Relaxed structures: TaC

The outermost plane of Ta on both faces of a (110) film of TaC was replaced by V, Nb or Hf. The film has 12 atoms in its cell. They relaxed, at the in-plane lattice that an earlier step gave it.

A (110) film of TaC, about 9 Å thick, relaxed in PBEsol (GPAW):
12
Lattice="3.142 0 0 0 4.4435 0 0 0 20.8551" pbc="T T F"
C 1.571 0 6.477
Ta 1.571 2.222 6.676
Ta 0 0 7.976
C 0 2.222 8.056
C 1.571 0 9.644
Ta 1.571 2.222 9.616
Ta 0 0 11.239
C 0 2.222 11.211
C 1.571 0 12.799
Ta 1.571 2.222 12.879
Ta 0 0 14.179
C 0 2.222 14.378

A (110) film of TaC, about 9 Å thick, relaxed in PBE (CP2K):
12
Lattice="3.142 0 0 0 4.4435 0 0 0 20.8551" pbc="T T F"
C 1.571 0 6.471
Ta 1.571 2.222 6.656
Ta 0 0 7.959
C 0 2.222 8.044
C 1.571 0 9.643
Ta 1.571 2.222 9.616
Ta 0 0 11.239
C 0 2.222 11.212
C 1.571 0 12.811
Ta 1.571 2.222 12.896
Ta 0 0 14.199
C 0 2.222 14.384

A (110) film of TaC, about 9 Å thick, with V for the outermost Ta, relaxed in PBEsol (GPAW):
12
Lattice="3.142 0 0 0 4.4435 0 0 0 20.9009" pbc="T T F"
C 1.571 0 6.58
V 1.571 2.222 6.832
Ta 0 0 7.98
C 0 2.222 8.055
Ta 1.571 2.222 9.636
C 1.571 0 9.681
C 0 2.222 11.22
Ta 0 0 11.265
C 1.571 0 12.845
Ta 1.571 2.222 12.921
V 0 0 14.069
C 0 2.222 14.321

A (110) film of TaC, about 9 Å thick, with V for the outermost Ta, relaxed in PBE (CP2K):
12
Lattice="3.142 0 0 0 4.4435 0 0 0 20.9009" pbc="T T F"
C 1.571 0 6.572
V 1.571 2.222 6.813
Ta 0 0 7.96
C 0 2.222 8.049
Ta 1.571 2.222 9.634
C 1.571 0 9.68
C 0 2.222 11.22
Ta 0 0 11.267
C 1.571 0 12.852
Ta 1.571 2.222 12.941
V 0 0 14.087
C 0 2.222 14.329

A (110) film of TaC, about 9 Å thick, with Nb for the outermost Ta, relaxed in PBEsol (GPAW):
12
Lattice="3.142 0 0 0 4.4435 0 0 0 20.9009" pbc="T T F"
C 1.571 0 6.513
Nb 1.571 2.222 6.703
Ta 0 0 7.994
C 0 2.222 8.079
Ta 1.571 2.222 9.635
C 1.571 0 9.671
C 0 2.222 11.23
Ta 0 0 11.266
C 1.571 0 12.822
Ta 1.571 2.222 12.907
Nb 0 0 14.198
C 0 2.222 14.388

A (110) film of TaC, about 9 Å thick, with Nb for the outermost Ta, relaxed in PBE (CP2K):
12
Lattice="3.142 0 0 0 4.4435 0 0 0 20.9009" pbc="T T F"
C 1.571 0 6.501
Nb 1.571 2.222 6.678
Ta 0 0 7.976
C 0 2.222 8.078
Ta 1.571 2.222 9.633
C 1.571 0 9.669
C 0 2.222 11.232
Ta 0 0 11.268
C 1.571 0 12.823
Ta 1.571 2.222 12.925
Nb 0 0 14.223
C 0 2.222 14.4

A (110) film of TaC, about 9 Å thick, with Hf for the outermost Ta, relaxed in PBEsol (GPAW):
12
Lattice="3.142 0 0 0 4.4435 0 0 0 20.9009" pbc="T T F"
Hf 1.571 2.222 6.547
C 1.571 0 6.576
Ta 0 0 8.034
C 0 2.222 8.058
Ta 1.571 2.222 9.649
C 1.571 0 9.671
C 0 2.222 11.23
Ta 0 0 11.252
C 1.571 0 12.843
Ta 1.571 2.222 12.867
C 0 2.222 14.325
Hf 0 0 14.354

A (110) film of TaC, about 9 Å thick, with Hf for the outermost Ta, relaxed in PBE (CP2K):
12
Lattice="3.142 0 0 0 4.4435 0 0 0 20.9009" pbc="T T F"
Hf 1.571 2.222 6.53
C 1.571 0 6.579
Ta 0 0 8.017
C 0 2.222 8.043
Ta 1.571 2.222 9.644
C 1.571 0 9.67
C 0 2.222 11.23
Ta 0 0 11.256
C 1.571 0 12.858
Ta 1.571 2.222 12.884
C 0 2.222 14.322
Hf 0 0 14.37
